Tetragonal Y6InC2Pb from first principles

Y6InC2Pb was built from Y6GaB2Pb (P4/mmm; itself made from Y3GaC by substitution) by replacing B by C, then replacing Ga by In.

Structure relaxed by LDA in the program Quantum ESPRESSO. Relaxed separately: the machine-learned potential PET-OMAD-S.

Computing times, on virtual CPUs of a shared server
Method | k-points | One run
LDA (Quantum ESPRESSO) | 7×7×3 | 1.9 min on 8 CPUs
r2SCAN (VASP) | 7×7×3 | not given
PET-OMAD-S | n/a | under 1 s on 1 CPU
One run is the wall time to compute the 10-atom cell from scratch, at fixed geometry with those k-points, plus any analysis of its bands, orbitals and charges, which differs between methods.

The density of states is a broadened average over interpolated bands, and can be 20% or more from the value at the Fermi level itself. The formation energy's elemental references include diamond-cubic C.

The crystal is tetragonal (P4/mmm). Its primitive cell in POSCAR format:
Y6InC2Pb
1.0
4.8144 0 0
0 4.8144 0
0 0 9.6264
C In Y Pb
2 1 6 1
Direct
0.5 0.5 0.2509
0.5 0.5 0.7491
0 0 0
0 0.5 0.2465
0.5 0 0.2465
0.5 0.5 0
0 0.5 0.7535
0.5 0 0.7535
0.5 0.5 0.5
0 0 0.5

At 0 K, PET-OMAD-S finds no imaginary vibration in a supercell of 40 atoms.

Property | LDA | PET-OMAD-S
Formation energy (eV/atom) | −0.648 | −0.636
Volume per atom (Å³) | 22.31 | 22.99
Bulk modulus (GPa) | n/a | 78
Density of states at E_F (states/eV per atom) | 0.33 | n/a

It has no band gap in LDA, and the states at the Fermi level are mainly Y d.